Relaxed structures from a DFT study of interstitial Ti in SnO2 (P42/mnm)

They can include metastable forms and reference structures, such as a clean host or a free molecule. Learned potentials proposed many of the starting structures, and made any amorphous part.

A periodic cell (O48Sn24Ti, charge +4), relaxed in r2SCAN:
73
Lattice="9.5187 0 0 0 9.5187 0 0 0 9.6027" pbc="T T T"
Sn 9.165 0.092 0
O 6.303 1.492 0
O 1.354 1.582 0.001
O 8.135 3.232 0
O 3.363 3.276 0
Sn 9.493 4.75 0
Sn 4.807 4.775 0
O 1.419 6.25 0
O 6.161 6.298 0
O 3.435 7.947 0
O 7.987 8.038 0
Sn 5.17 9.408 0
O 3.655 0.747 1.377
O 1.138 8.778 1.38
Sn 7.146 2.453 1.64
O 0.97 3.941 1.613
O 5.736 3.897 1.596
O 3.81 5.589 1.612
O 8.569 5.629 1.596
Sn 7.16 7.066 1.643
O 8.543 0.924 1.677
Sn 2.416 2.564 1.657
Sn 2.361 6.968 1.655
O 5.763 8.595 1.688
O 1.484 1.497 3.15
O 3.3 8.03 3.149
Sn 0.051 0.035 3.217
O 6.105 1.492 3.158
O 3.425 3.25 3.235
O 8.091 3.256 3.236
Sn 4.816 4.775 3.231
Sn 9.482 4.75 3.233
O 1.359 6.274 3.238
O 6.212 6.265 3.236
O 8.199 8.028 3.161
Sn 4.732 9.491 3.219
O 3.764 0.845 4.801
O 8.571 0.891 4.802
Sn 7.095 2.325 4.801
Sn 2.391 2.374 4.801
O 0.974 3.855 4.801
O 5.742 3.858 4.801
O 3.81 5.667 4.801
O 8.556 5.663 4.802
Sn 2.398 7.152 4.802
Sn 7.204 7.198 4.801
O 5.73 8.632 4.801
O 1.022 8.681 4.802
Sn 0.051 0.035 6.387
O 6.106 1.493 6.445
O 3.425 3.25 6.367
O 8.091 3.255 6.366
Sn 9.482 4.749 6.37
Sn 4.816 4.775 6.371
O 1.359 6.273 6.365
O 6.212 6.266 6.367
O 8.199 8.029 6.442
Sn 4.732 9.49 6.383
O 1.483 1.498 6.453
O 3.301 8.029 6.454
O 8.544 0.924 7.927
Sn 2.416 2.564 7.946
Sn 2.362 6.967 7.947
O 5.764 8.595 7.914
Sn 7.146 2.453 7.963
O 0.969 3.94 7.99
O 5.736 3.897 8.007
O 3.81 5.588 7.99
O 8.569 5.629 8.007
Sn 7.161 7.066 7.96
O 3.654 0.747 8.223
O 1.139 8.778 8.224
Ti 2.414 0.017 9.601

A periodic cell (O48Sn24Ti, charge +2), relaxed in r2SCAN:
73
Lattice="9.5187 0 0 0 9.5187 0 0 0 9.6027" pbc="T T T"
Ti 2.451 0.023 0.026
O 6.278 1.5 -0.001
O 8.138 3.226 0
O 3.375 3.298 0.003
Sn 4.807 4.78 0.001
O 6.157 6.305 0
O 3.419 7.906 0.006
O 3.648 0.771 1.413
O 1.148 8.75 1.399
Sn 7.149 2.438 1.635
O 0.958 3.94 1.616
O 5.756 3.902 1.596
O 3.812 5.583 1.623
O 8.553 5.627 1.596
Sn 7.162 7.08 1.639
O 8.544 0.915 1.669
Sn 2.419 2.579 1.657
Sn 2.349 6.954 1.656
O 5.766 8.597 1.691
Sn 0.061 0.029 3.212
O 1.473 1.509 3.154
O 6.106 1.494 3.159
O 3.424 3.269 3.246
O 8.093 3.251 3.235
Sn 4.824 4.775 3.232
Sn 9.474 4.752 3.232
O 6.213 6.269 3.237
O 3.31 8.018 3.157
O 8.201 8.025 3.163
Sn 4.719 9.498 3.218
O 1.361 6.252 3.251
O 3.757 0.86 4.803
O 8.566 0.878 4.803
Sn 7.099 2.316 4.802
Sn 2.382 2.384 4.799
O 0.961 3.857 4.798
O 5.754 3.858 4.802
O 3.823 5.67 4.803
O 8.541 5.665 4.804
Sn 2.405 7.146 4.803
Sn 7.198 7.21 4.803
O 5.734 8.646 4.801
O 1.027 8.669 4.797
Sn 0.065 0.025 6.392
O 1.474 1.506 6.438
O 6.102 1.498 6.444
O 3.42 3.272 6.356
O 8.092 3.254 6.365
Sn 4.818 4.778 6.375
Sn 9.478 4.75 6.37
O 1.362 6.257 6.358
O 6.211 6.267 6.366
O 3.309 8.021 6.448
O 8.203 8.023 6.44
Sn 4.715 9.502 6.386
O 8.538 0.919 7.93
Sn 2.421 2.566 7.945
O 5.768 8.595 7.9
Sn 7.147 2.442 7.965
O 0.96 3.934 7.979
O 5.752 3.904 8.005
O 3.81 5.593 7.989
O 8.552 5.625 8.007
Sn 2.348 6.971 7.954
Sn 7.162 7.077 7.962
O 3.651 0.775 8.199
O 1.139 8.755 8.196
Sn 9.221 0.085 9.597
O 1.368 1.598 9.596
Sn 9.488 4.741 9.599
O 1.397 6.221 9.6
O 7.99 8.054 9.601
Sn 5.156 9.4 9.595

A periodic cell (O48Sn24Ti, charge +3, atomic moments summing to 0.9 μB), relaxed in r2SCAN:
73
Lattice="9.5187 0 0 0 9.5187 0 0 0 9.6027" pbc="T T T"
Ti 2.412 0.007 0.001
Sn 9.24 0.081 0.001
O 6.289 1.481 0
O 8.13 3.233 0
O 3.369 3.303 0.001
Sn 9.485 4.748 -0.001
Sn 4.814 4.774 0
O 1.411 6.222 -0.001
O 6.171 6.293 0
O 3.437 7.877 0.001
O 8.009 8.05 0
O 3.673 0.795 1.437
O 1.118 8.731 1.436
Sn 7.145 2.432 1.63
Sn 2.416 2.562 1.649
O 0.96 3.939 1.618
O 5.743 3.887 1.598
O 3.821 5.588 1.619
O 8.561 5.638 1.597
Sn 2.362 6.965 1.649
Sn 7.159 7.092 1.631
O 8.551 0.913 1.666
O 5.754 8.61 1.669
Sn 0.053 0.022 3.214
O 1.471 1.503 3.159
O 6.122 1.49 3.167
O 3.409 3.269 3.24
O 8.09 3.255 3.227
Sn 4.822 4.77 3.228
Sn 9.478 4.755 3.228
O 1.377 6.253 3.242
O 6.214 6.268 3.227
O 3.315 8.022 3.159
O 8.184 8.031 3.168
Sn 4.728 9.504 3.213
O 3.765 0.864 4.801
O 8.578 0.887 4.802
Sn 7.111 2.327 4.801
Sn 2.379 2.387 4.801
O 0.955 3.857 4.801
O 5.75 3.855 4.801
O 3.831 5.669 4.802
O 8.55 5.668 4.802
Sn 2.408 7.138 4.801
Sn 7.188 7.197 4.801
O 5.723 8.639 4.801
O 1.021 8.663 4.802
Sn 0.053 0.022 6.389
O 1.47 1.502 6.442
O 6.122 1.49 6.436
O 3.408 3.269 6.362
O 8.09 3.255 6.376
Sn 4.822 4.769 6.375
Sn 9.479 4.754 6.374
O 1.377 6.254 6.361
O 6.214 6.267 6.376
O 3.315 8.021 6.445
O 8.184 8.031 6.435
Sn 4.728 9.504 6.389
O 8.55 0.912 7.938
O 5.755 8.61 7.932
Sn 7.146 2.432 7.972
Sn 2.417 2.56 7.954
O 0.96 3.937 7.984
O 5.742 3.887 8.005
O 3.821 5.587 7.985
O 8.56 5.638 8.005
Sn 2.363 6.964 7.954
Sn 7.16 7.091 7.972
O 3.673 0.797 8.163
O 1.118 8.732 8.17
O 1.354 1.64 9.602
Sn 5.081 9.438 9.602

A periodic cell (O96Sn48Ti, charge +4), relaxed in r2SCAN:
145
Lattice="-9.5187 -9.5187 0 9.5187 -9.5187 0 0 -9.5187 9.6027" pbc="T T T"
O 1.325 -17.474 0
O -1.413 -15.784 0
Sn -4.743 -14.289 0
Sn -0.02 -14.264 0
Sn 4.764 -14.251 0
O -3.352 -12.763 0
O 1.433 -12.824 0
O 6.203 -12.817 0
O -6.084 -11.079 0
O 3.321 -11 0
O -1.557 -10.909 0
Sn -4.348 -9.619 0
Ti -7.124 -9.508 -0.001
Sn -0.014 -9.496 0
Sn 4.769 -9.536 0
Sn 9.129 -9.431 0
O 6.302 -8.116 0
O -3.313 -7.97 0
O 1.434 -8.034 0
O -6.211 -6.233 0
O -1.449 -6.217 0
O 3.323 -6.21 0
Sn -0.009 -4.781 0
O 1.449 -3.283 0
O -1.452 -1.545 0
O -8.386 -10.269 1.378
O -5.89 -8.766 1.378
Sn -2.411 -16.617 1.62
O -3.815 -15.169 1.597
O 0.909 -15.156 1.611
O -5.673 -13.394 1.611
O -0.945 -13.381 1.597
O 3.795 -13.393 1.607
Sn -2.35 -11.938 1.622
Sn 2.363 -11.897 1.59
Sn 7.117 -11.94 1.619
O 0.906 -10.439 1.585
O 5.719 -10.441 1.599
O -0.965 -8.593 1.6
O 3.847 -8.596 1.585
Sn -2.361 -7.093 1.62
Sn 2.392 -7.137 1.59
O -3.836 -5.664 1.598
O 0.958 -5.642 1.607
O -0.927 -3.851 1.598
O -0.951 -18.101 1.683
Sn 2.388 -16.482 1.665
Sn -7.153 -12.066 1.664
O -3.809 -10.455 1.692
O -1.368 -20.508 3.157
Sn 0.029 -19.009 3.239
O -3.336 -17.565 3.201
O 1.484 -17.564 3.167
O 3.376 -15.768 3.241
O -6.19 -15.745 3.195
O -1.454 -15.744 3.214
Sn -4.736 -14.29 3.224
Sn -0.028 -14.261 3.225
Sn 4.776 -14.25 3.209
O -8.138 -12.785 3.241
O -3.307 -12.81 3.216
O 1.426 -12.806 3.196
O 6.215 -12.799 3.222
O -6.245 -10.988 3.168
O -1.427 -10.987 3.203
O 3.313 -10.985 3.182
Sn -4.791 -9.543 3.244
Sn -0.001 -9.509 3.182
Sn 4.756 -9.525 3.18
O -3.395 -8.043 3.158
O 1.442 -8.049 3.182
O -1.459 -6.234 3.223
Sn -0.019 -4.783 3.208
Sn -2.353 -21.39 4.796
Sn 2.38 -21.411 4.834
O -3.82 -19.949 4.786
O 0.964 -19.919 4.801
O 3.792 -18.151 4.803
O -0.942 -18.122 4.814
Sn -2.409 -16.68 4.805
Sn 2.375 -16.66 4.834
Sn 7.109 -16.68 4.798
O -8.582 -15.197 4.808
O -3.82 -15.193 4.816
O 0.937 -15.197 4.795
O 5.699 -15.194 4.787
O -5.7 -13.355 4.795
O -0.943 -13.359 4.816
O 3.818 -13.355 4.808
O 8.575 -13.359 4.787
Sn -2.353 -11.871 4.806
Sn 2.38 -11.892 4.769
O -3.82 -10.43 4.817
O 0.964 -10.401 4.802
O -0.942 -8.604 4.788
O 3.791 -8.632 4.8
Sn 2.375 -7.141 4.768
Sn -0.028 -23.78 6.377
O 1.426 -22.325 6.407
O -1.427 -20.506 6.4
O 3.313 -20.503 6.421
Sn -4.791 -19.062 6.359
Sn -0.001 -19.027 6.421
Sn 4.756 -19.043 6.423
O -3.395 -17.563 6.445
O 1.442 -17.568 6.42
O 6.184 -17.566 6.401
O -6.143 -15.767 6.361
O -1.459 -15.753 6.38
O 3.328 -15.745 6.408
O 8.064 -15.743 6.388
Sn -0.019 -14.302 6.394
Sn 4.783 -14.29 6.379
Sn -4.743 -14.25 6.394
O -3.304 -12.799 6.381
O 1.381 -12.785 6.362
O 6.211 -12.81 6.386
O -1.368 -10.99 6.446
O 3.274 -10.988 6.434
Sn 0.028 -9.49 6.363
O 1.483 -8.044 6.436
O -3.809 -19.974 7.911
O 8.567 -18.101 7.92
Sn -7.131 -16.481 7.938
Sn 2.366 -12.066 7.939
O 0.909 -24.674 7.991
O -0.945 -22.9 8.006
O 3.795 -22.912 7.996
Sn -2.35 -21.457 7.981
Sn 2.363 -21.415 8.013
O 0.906 -19.958 8.018
O 5.719 -19.959 8.003
O -0.965 -18.112 8.003
O 3.847 -18.114 8.018
Sn 2.392 -16.655 8.013
Sn -2.361 -16.611 7.982
Sn 7.108 -16.617 7.983
O -3.836 -15.183 8.005
O 0.958 -15.16 7.996
O 5.703 -15.17 8.006
O -0.928 -13.369 8.005
O 3.846 -13.394 7.992
Sn -2.402 -11.94 7.983
O -5.89 -18.284 8.224
O 1.133 -10.269 8.224

A periodic cell (O96Sn48Ti, charge +3, atomic moments summing to 0.9 μB), relaxed in r2SCAN:
145
Lattice="-9.5187 -9.5187 0 9.5187 -9.5187 0 0 -9.5187 9.6027" pbc="T T T"
O 1.339 -17.424 0
O -1.415 -15.777 0
Sn -0.019 -14.26 0
Sn 4.774 -14.249 0
O -3.345 -12.778 0
O 1.44 -12.823 0
O -6.095 -11.137 0
O 3.318 -10.992 0
O -1.53 -10.928 0
Sn -4.43 -9.591 0
Ti -7.129 -9.517 0
Sn -0.011 -9.504 0
Sn 4.768 -9.532 0
Sn 9.2 -9.45 -0.001
O 6.284 -8.106 0
O -3.299 -7.993 0
O 1.439 -8.045 0
O -6.198 -6.204 0
O -1.459 -6.215 0
O 3.318 -6.216 0
Sn -0.015 -4.787 0
Sn 4.779 -4.779 0
O -3.301 -3.303 0
O 1.438 -3.315 0
O -1.461 -1.523 0
O -8.415 -10.317 1.433
O -5.86 -8.719 1.436
Sn -2.4 -16.63 1.615
O -3.813 -15.184 1.598
O 0.912 -15.146 1.613
O -5.673 -13.412 1.614
O -0.946 -13.372 1.597
O 3.815 -13.375 1.607
Sn -2.36 -11.928 1.616
Sn 2.369 -11.896 1.592
Sn 7.123 -11.93 1.619
O 0.91 -10.442 1.589
O 5.711 -10.444 1.601
O -0.953 -8.593 1.602
O 3.846 -8.596 1.589
Sn -2.363 -7.106 1.619
Sn 2.389 -7.141 1.593
O -3.835 -5.672 1.601
O 0.942 -5.663 1.608
O -0.925 -3.846 1.601
O -0.947 -18.111 1.668
Sn 2.394 -16.483 1.657
Sn -7.154 -12.073 1.657
O -3.811 -10.446 1.671
O -1.38 -20.505 3.166
Sn 0.042 -19.023 3.225
O -3.327 -17.574 3.2
O 1.479 -17.558 3.171
O -6.197 -15.744 3.197
O -1.454 -15.744 3.211
O 3.359 -15.742 3.245
Sn -4.732 -14.298 3.222
Sn -0.028 -14.259 3.222
Sn 4.781 -14.253 3.209
O -8.119 -12.814 3.245
O -3.306 -12.814 3.212
O 1.437 -12.812 3.197
O 6.22 -12.803 3.22
O -6.238 -10.999 3.171
O -1.433 -10.983 3.201
O 3.311 -10.98 3.186
Sn -4.802 -9.533 3.226
Sn 0.002 -9.515 3.188
Sn 4.756 -9.523 3.187
O -3.38 -8.051 3.166
O 1.447 -8.058 3.186
O -1.461 -6.234 3.221
Sn -0.022 -4.784 3.209
Sn -2.36 -21.388 4.799
Sn 2.388 -21.417 4.829
O -3.83 -19.95 4.796
O 0.96 -19.936 4.801
O -0.931 -18.125 4.806
O 3.798 -18.139 4.801
Sn -2.4 -16.687 4.803
Sn 2.37 -16.658 4.829
O -8.593 -15.202 4.808
O -3.818 -15.203 4.814
O 0.925 -15.202 4.795
O 5.701 -15.203 4.789
O -5.685 -13.354 4.795
O -0.943 -13.354 4.813
O 3.833 -13.354 4.808
O 8.576 -13.354 4.789
Sn -2.36 -11.869 4.803
Sn 2.388 -11.898 4.774
O -3.829 -10.431 4.807
O 0.96 -10.417 4.802
O -0.931 -8.607 4.796
O 3.798 -8.62 4.801
Sn -2.4 -7.168 4.8
Sn 2.37 -7.139 4.774
Sn -0.028 -23.777 6.38
O 1.437 -22.331 6.406
O -1.433 -20.502 6.402
O 3.311 -20.498 6.416
Sn -4.802 -19.051 6.376
Sn 0.002 -19.034 6.415
Sn 4.756 -19.042 6.415
O -3.379 -17.57 6.437
O 1.447 -17.577 6.416
O 6.192 -17.574 6.402
O -1.461 -15.752 6.381
O -6.16 -15.742 6.357
O 3.321 -15.744 6.405
O 8.065 -15.744 6.391
Sn -4.738 -14.252 6.394
Sn -0.022 -14.303 6.393
Sn 4.786 -14.298 6.381
O -3.298 -12.803 6.382
O 1.4 -12.814 6.358
O 6.213 -12.814 6.391
O -1.38 -10.986 6.437
O 3.28 -10.998 6.432
Sn 0.042 -9.504 6.377
O 1.478 -8.039 6.432
O -3.811 -19.964 7.932
O 8.571 -18.112 7.934
Sn -7.125 -16.482 7.946
Sn 2.365 -12.073 7.946
O 0.913 -24.664 7.989
O -0.946 -22.891 8.005
O 3.816 -22.893 7.995
Sn -2.36 -21.447 7.986
Sn 2.369 -21.415 8.01
O 0.91 -19.961 8.014
O 5.711 -19.962 8.001
O -0.953 -18.112 8.001
O 3.846 -18.115 8.013
Sn 2.389 -16.66 8.01
Sn -2.363 -16.624 7.983
Sn 7.119 -16.63 7.987
O -3.835 -15.19 8.002
O 0.942 -15.181 7.995
O 5.705 -15.184 8.005
O -0.925 -13.365 8.001
O 3.846 -13.412 7.989
Sn -2.396 -11.93 7.984
O -5.86 -18.238 8.168
O 1.104 -10.317 8.169

A periodic cell (O48Sn24Ti, charge +4), relaxed in HSE06:
73
Lattice="9.5187 0 0 0 9.5187 0 0 0 9.6027" pbc="T T T"
Sn 9.166 0.077 0
O 6.311 1.491 0
O 1.365 1.562 0
O 8.124 3.249 0
O 3.34 3.283 0
Sn 4.805 4.769 0
Sn 9.497 4.757 0
O 1.444 6.24 0
O 6.175 6.28 0
O 3.422 7.963 0
O 7.98 8.039 0
Sn 5.161 9.43 0
O 3.647 0.741 1.367
O 1.14 8.779 1.37
Sn 7.146 2.459 1.639
O 0.958 3.929 1.612
O 5.721 3.888 1.598
O 3.823 5.597 1.612
O 8.583 5.637 1.597
Sn 7.159 7.062 1.64
O 8.551 0.923 1.664
Sn 2.407 2.561 1.654
Sn 2.373 6.969 1.654
O 5.753 8.597 1.672
Sn 0.044 0.041 3.216
O 1.485 1.498 3.154
O 6.117 1.487 3.158
O 3.403 3.259 3.229
O 8.078 3.263 3.234
Sn 9.488 4.75 3.232
Sn 4.815 4.776 3.232
O 1.381 6.266 3.231
O 6.227 6.26 3.235
O 3.3 8.028 3.155
O 8.188 8.035 3.159
Sn 4.74 9.484 3.221
O 3.781 0.849 4.802
O 8.58 0.901 4.801
Sn 7.094 2.329 4.801
Sn 2.39 2.374 4.801
O 0.962 3.851 4.802
O 5.728 3.854 4.801
O 3.822 5.674 4.801
O 8.575 5.669 4.801
Sn 2.394 7.152 4.802
Sn 7.21 7.196 4.801
O 5.725 8.624 4.801
O 1.003 8.679 4.801
Sn 0.044 0.041 6.386
O 1.485 1.499 6.449
O 6.117 1.488 6.444
O 3.403 3.259 6.373
O 8.078 3.263 6.369
Sn 9.487 4.749 6.37
Sn 4.815 4.776 6.37
O 1.381 6.266 6.372
O 6.227 6.26 6.367
O 3.3 8.028 6.448
O 8.187 8.036 6.444
Sn 4.741 9.484 6.383
O 8.552 0.923 7.939
Sn 2.407 2.561 7.948
Sn 2.373 6.968 7.949
O 5.753 8.597 7.931
Sn 7.146 2.459 7.964
O 0.958 3.929 7.991
O 5.721 3.888 8.005
O 3.823 5.597 7.99
O 8.583 5.637 8.005
Sn 7.159 7.062 7.963
O 3.647 0.741 8.234
O 1.141 8.778 8.234
Ti 2.409 0.013 9.601

A periodic cell (O48Sn24Ti, charge +3, net moment 1 μB), relaxed in HSE06:
73
Lattice="9.5187 0 0 0 9.5187 0 0 0 9.6027" pbc="T T T"
Ti 2.392 0.003 0
Sn 9.206 0.049 0
O 6.318 1.496 0
O 1.364 1.606 0.001
O 3.336 3.306 0
O 8.112 3.274 0
Sn 4.804 4.764 0
Sn 9.501 4.759 0
O 1.45 6.218 0
O 6.191 6.251 0
O 3.42 7.919 -0.001
O 7.983 8.031 0
Sn 5.096 9.476 0
O 3.716 0.8 1.435
O 1.07 8.725 1.437
Sn 7.156 2.45 1.634
O 0.95 3.918 1.617
O 5.716 3.872 1.601
O 3.835 5.605 1.616
O 8.589 5.653 1.601
Sn 7.148 7.075 1.634
O 8.559 0.923 1.655
Sn 2.412 2.547 1.65
Sn 2.375 6.978 1.65
O 5.744 8.601 1.654
Sn 0.049 0.018 3.206
O 1.481 1.492 3.16
O 6.146 1.483 3.168
O 3.383 3.278 3.236
O 8.076 3.275 3.231
Sn 4.814 4.768 3.23
Sn 9.491 4.756 3.23
O 1.402 6.247 3.236
O 6.227 6.251 3.231
O 3.304 8.032 3.16
O 8.157 8.041 3.168
Sn 4.736 9.506 3.206
O 3.788 0.871 4.801
O 8.601 0.899 4.801
Sn 7.115 2.326 4.801
Sn 2.38 2.376 4.801
O 0.948 3.847 4.802
O 5.726 3.842 4.801
O 3.838 5.676 4.801
O 8.579 5.682 4.801
Sn 2.405 7.148 4.801
Sn 7.19 7.199 4.801
O 5.703 8.625 4.801
O 0.998 8.652 4.801
Sn 0.049 0.018 6.396
O 1.481 1.492 6.443
O 6.146 1.484 6.435
O 3.383 3.277 6.367
O 8.077 3.275 6.372
Sn 4.814 4.768 6.372
Sn 9.491 4.756 6.373
O 1.402 6.247 6.367
O 6.227 6.25 6.372
O 3.303 8.032 6.443
O 8.157 8.041 6.434
Sn 4.736 9.506 6.397
O 8.559 0.923 7.948
O 5.745 8.6 7.949
Sn 7.156 2.45 7.969
Sn 2.412 2.546 7.952
O 0.951 3.919 7.986
O 5.716 3.871 8.002
O 3.836 5.605 7.986
O 8.589 5.653 8.002
Sn 2.375 6.978 7.953
Sn 7.148 7.074 7.969
O 3.716 0.799 8.167
O 1.069 8.724 8.167

A periodic cell (O48Sn24Ti, charge +2), relaxed in HSE06:
73
Lattice="9.5187 0 0 0 9.5187 0 0 0 9.6027" pbc="T T T"
Ti 2.451 0.019 0.024
O 6.289 1.501 -0.001
O 8.125 3.244 0
O 3.359 3.311 0.004
Sn 4.812 4.772 0.001
O 6.172 6.289 -0.001
O 3.398 7.918 0.005
O 3.641 0.78 1.418
O 1.152 8.745 1.399
Sn 7.151 2.44 1.635
O 0.946 3.93 1.615
O 5.744 3.89 1.599
O 3.829 5.593 1.621
O 8.563 5.636 1.601
Sn 7.159 7.08 1.637
O 8.556 0.913 1.654
Sn 2.413 2.578 1.657
Sn 2.357 6.949 1.656
O 5.757 8.603 1.672
Sn 0.057 0.034 3.214
O 1.468 1.514 3.161
O 6.119 1.486 3.161
O 3.401 3.282 3.243
O 8.081 3.255 3.233
Sn 4.825 4.774 3.233
Sn 9.474 4.75 3.232
O 1.379 6.241 3.245
O 6.224 6.265 3.234
O 3.31 8.014 3.162
O 8.187 8.034 3.163
Sn 4.724 9.492 3.22
O 3.772 0.865 4.804
O 8.575 0.885 4.804
Sn 7.101 2.317 4.802
Sn 2.377 2.384 4.8
O 0.945 3.853 4.798
O 5.745 3.853 4.801
O 3.836 5.676 4.803
O 8.553 5.669 4.803
Sn 2.403 7.144 4.802
Sn 7.199 7.207 4.802
O 5.724 8.637 4.802
O 1.009 8.663 4.797
Sn 0.061 0.029 6.392
O 1.47 1.511 6.435
O 6.116 1.489 6.442
O 3.399 3.284 6.36
O 8.08 3.258 6.368
Sn 4.82 4.777 6.372
Sn 9.478 4.75 6.369
O 1.38 6.246 6.361
O 6.223 6.263 6.368
O 3.308 8.016 6.444
O 8.188 8.032 6.439
Sn 4.72 9.496 6.385
O 8.55 0.916 7.946
Sn 2.414 2.57 7.946
O 5.758 8.602 7.921
Sn 7.15 2.444 7.965
O 0.947 3.926 7.981
O 5.74 3.892 8.001
O 3.827 5.601 7.989
O 8.561 5.635 8.002
Sn 2.355 6.962 7.951
Sn 7.159 7.078 7.963
O 3.644 0.783 8.197
O 1.142 8.75 8.197
Sn 9.223 0.064 9.598
O 1.391 1.583 9.596
Sn 9.486 4.752 9.6
O 1.415 6.21 9.6
O 7.998 8.043 9.601
Sn 5.147 9.431 9.596

A periodic cell (O48Sn24Ti, charge +4), relaxed in DD-RSH-CAM:
73
Lattice="9.5187 0 0 0 9.5187 0 0 0 9.6027" pbc="T T T"
Sn 9.168 0.062 0
O 6.329 1.488 0
O 1.376 1.563 0
O 3.317 3.3 0
O 8.102 3.273 0
Sn 4.809 4.76 0
Sn 9.492 4.766 0
O 1.466 6.224 0
O 6.199 6.253 0
O 3.41 7.962 0
O 7.967 8.04 0
Sn 5.152 9.451 0
O 3.647 0.744 1.356
O 1.141 8.779 1.36
Sn 7.151 2.458 1.637
O 0.935 3.917 1.61
O 5.706 3.869 1.601
O 3.846 5.61 1.609
O 8.598 5.656 1.601
Sn 7.154 7.064 1.638
O 8.566 0.928 1.66
Sn 2.396 2.563 1.654
Sn 2.385 6.967 1.653
O 5.739 8.593 1.665
Sn 0.032 0.049 3.224
O 1.487 1.493 3.159
O 6.135 1.475 3.16
O 3.381 3.272 3.227
O 8.063 3.277 3.233
Sn 4.81 4.774 3.23
Sn 9.492 4.751 3.232
O 6.24 6.247 3.233
O 1.403 6.252 3.228
O 3.298 8.033 3.16
O 8.169 8.048 3.161
Sn 4.753 9.474 3.226
O 3.801 0.858 4.801
O 8.584 0.918 4.801
Sn 7.093 2.34 4.801
Sn 2.392 2.378 4.801
O 0.947 3.843 4.802
O 5.708 3.845 4.801
O 3.838 5.681 4.801
O 8.594 5.679 4.801
Sn 2.394 7.147 4.801
Sn 7.211 7.184 4.801
O 5.72 8.606 4.801
O 0.985 8.666 4.801
Sn 0.032 0.05 6.378
O 1.487 1.493 6.443
O 6.135 1.475 6.443
O 3.381 3.272 6.375
O 8.063 3.276 6.37
Sn 4.811 4.774 6.373
Sn 9.491 4.751 6.371
O 6.24 6.246 6.37
O 1.403 6.252 6.375
O 3.298 8.032 6.443
O 8.169 8.048 6.442
Sn 4.753 9.474 6.378
O 8.566 0.927 7.943
Sn 2.396 2.564 7.949
O 5.739 8.593 7.938
Sn 7.151 2.458 7.966
O 0.935 3.917 7.993
O 5.706 3.869 8.002
O 3.846 5.609 7.993
O 8.598 5.655 8.001
Sn 2.385 6.966 7.95
Sn 7.154 7.064 7.964
O 3.646 0.744 8.245
O 1.141 8.779 8.244
Ti 2.406 0.011 9.602

A periodic cell (O48Sn24Ti, charge +3, net moment 1 μB), relaxed in DD-RSH-CAM:
73
Lattice="9.5187 0 0 0 9.5187 0 0 0 9.6027" pbc="T T T"
Ti 2.393 0.003 0
Sn 9.197 0.033 0
O 6.34 1.494 0
O 1.38 1.594 0
O 3.318 3.317 0
O 8.098 3.291 0
Sn 4.803 4.76 0
Sn 9.501 4.763 0
O 1.467 6.207 0
O 6.205 6.233 0
O 3.405 7.93 -0.001
O 7.963 8.032 0
Sn 5.105 9.492 0
O 3.733 0.802 1.427
O 1.054 8.724 1.429
O 8.565 0.927 1.648
Sn 2.404 2.544 1.648
Sn 7.16 2.452 1.635
O 0.937 3.909 1.617
O 5.703 3.861 1.603
O 3.848 5.614 1.616
O 8.601 5.664 1.603
Sn 2.382 6.98 1.647
Sn 7.144 7.073 1.634
O 5.738 8.597 1.648
Sn 0.041 0.024 3.205
O 1.487 1.489 3.162
O 6.16 1.477 3.17
O 3.365 3.287 3.231
O 8.067 3.285 3.229
Sn 4.81 4.767 3.23
Sn 9.495 4.757 3.23
O 1.42 6.238 3.231
O 6.236 6.24 3.229
O 3.298 8.035 3.162
O 8.143 8.047 3.17
Sn 4.744 9.5 3.206
O 3.805 0.878 4.801
O 8.609 0.91 4.801
Sn 7.117 2.335 4.801
Sn 2.382 2.374 4.801
O 0.94 3.843 4.802
O 5.711 3.836 4.802
O 3.845 5.681 4.801
O 8.594 5.689 4.801
Sn 2.403 7.149 4.802
Sn 7.188 7.19 4.801
O 0.98 8.646 4.801
O 5.695 8.614 4.801
Sn 0.041 0.024 6.397
O 1.487 1.489 6.44
O 6.16 1.477 6.432
O 3.365 3.286 6.371
O 8.067 3.285 6.373
Sn 4.81 4.767 6.373
Sn 9.494 4.757 6.373
O 1.42 6.238 6.372
O 6.236 6.24 6.373
O 3.298 8.036 6.441
O 8.143 8.048 6.433
Sn 4.744 9.5 6.397
O 8.566 0.927 7.954
Sn 2.404 2.544 7.955
Sn 7.16 2.452 7.968
O 0.937 3.91 7.987
O 5.703 3.861 8
O 3.848 5.614 7.986
O 8.601 5.663 8
Sn 2.382 6.98 7.955
Sn 7.144 7.072 7.969
O 5.738 8.597 7.955
O 3.732 0.801 8.174
O 1.054 8.723 8.175
